Relaxed structures: Sr3Ti2O7

The amount of Hf in Sr3Ti2O7 was varied, by putting it in place of one Sr atom (9-fold site) in cells of 48 and 24 atoms. In each cell the atoms and the lattice relaxed.

Hf substituting for Sr (9-fold site) in Sr3Ti2O7 (I4/mmm), 8.33% Hf, spin-polarized, relaxed in r2SCAN:
48
Lattice="-0.0001 -7.7996 -0.0001 7.7996 0.0001 -0.0001 1.9498 -1.9498 10.1455" pbc="T T T"
O 2.073 -5.973 0.025
O 5.727 -5.98 0.019
O 2.081 -1.827 0.019
O 5.718 -1.818 0.024
O 7.8 -5.855 1.763
O 1.956 -3.9 1.763
O 5.834 -3.896 1.757
O 7.796 -1.934 1.757
Ti 1.914 -5.814 1.917
Ti 5.885 -5.814 1.928
Ti 1.914 -1.985 1.928
Ti 5.896 -1.996 2.01
O 1.939 -7.798 2.206
O 5.856 -7.799 2.229
O 3.898 -5.839 2.206
O 3.899 -1.956 2.229
Sr 3.884 -7.784 3.68
Sr 7.809 -7.78 3.74
Sr 3.88 -3.909 3.74
O 1.549 -5.449 3.957
O 6.269 -5.435 3.962
Hf 7.827 -3.927 4.002
O 1.536 -2.37 3.962
O 6.267 -2.367 3.97
O 7.832 -3.932 5.95
O 3.852 -7.752 6.139
O 7.845 -7.756 6.189
O 3.856 -3.946 6.19
Sr 1.918 -5.818 6.436
Sr 5.885 -5.816 6.414
Sr 1.916 -1.985 6.414
Sr 5.884 -1.984 6.409
Ti 3.905 -7.804 8.101
O 5.846 -7.799 8.109
Ti 7.795 -7.805 8.134
Ti 3.906 -3.895 8.134
O 5.867 -3.9 8.09
O 7.8 -1.967 8.09
O 3.899 -1.947 8.109
O 7.796 -5.832 8.235
O 1.932 -3.896 8.235
O 1.952 -7.802 8.253
O 3.902 -5.852 8.253
Ti 7.785 -3.885 8.322
Sr 1.973 -9.734 10.118
Sr 5.833 -9.732 10.128
Sr 1.963 -5.863 10.127
Sr 5.834 -5.872 10.118

Hf substituting for Sr (9-fold site) in Sr3Ti2O7 (I4/mmm), 8.33% Hf, spin-polarized, relaxed in PBEsol (doubtful):
48
Lattice="-0.0006 -7.758 -0.0004 7.758 0.0006 -0.0004 1.9388 -1.9388 10.0839" pbc="T T T"
O 5.692 -5.952 0.013
O 2.065 -5.944 0.011
O 2.073 -1.814 0.014
O 5.685 -1.806 0.025
O 7.758 -5.828 1.747
O 1.949 -3.88 1.747
O 5.8 -3.875 1.747
O 7.755 -1.92 1.747
Ti 1.905 -5.784 1.918
Ti 5.849 -5.785 1.923
Ti 1.907 -1.971 1.924
Ti 5.859 -1.98 1.995
O 1.929 -7.755 2.19
O 5.823 -7.757 2.219
O 3.876 -5.809 2.19
O 3.878 -1.944 2.219
Sr 3.862 -7.741 3.66
Sr 7.767 -7.738 3.72
Sr 3.859 -3.889 3.72
O 1.544 -5.423 3.94
O 6.234 -5.41 3.945
O 1.531 -2.355 3.946
Hf 7.782 -3.903 3.98
O 6.233 -2.354 3.955
O 7.791 -3.912 5.929
O 3.828 -7.707 6.085
O 7.808 -7.712 6.138
O 3.833 -3.929 6.138
Sr 1.915 -5.794 6.391
Sr 5.845 -5.79 6.369
Sr 1.912 -1.966 6.369
Sr 5.847 -1.968 6.365
O 5.815 -7.755 8.048
O 5.834 -3.878 8.037
O 7.757 -1.954 8.037
O 3.876 -1.937 8.048
Ti 3.883 -7.763 8.076
Ti 7.753 -7.762 8.089
Ti 3.883 -3.874 8.09
O 1.94 -7.758 8.202
O 3.879 -5.819 8.202
O 7.753 -5.802 8.189
O 1.923 -3.874 8.189
Ti 7.744 -3.865 8.255
Sr 1.96 -9.682 10.059
Sr 5.801 -9.68 10.063
Sr 1.95 -5.829 10.074
Sr 5.803 -5.839 10.059
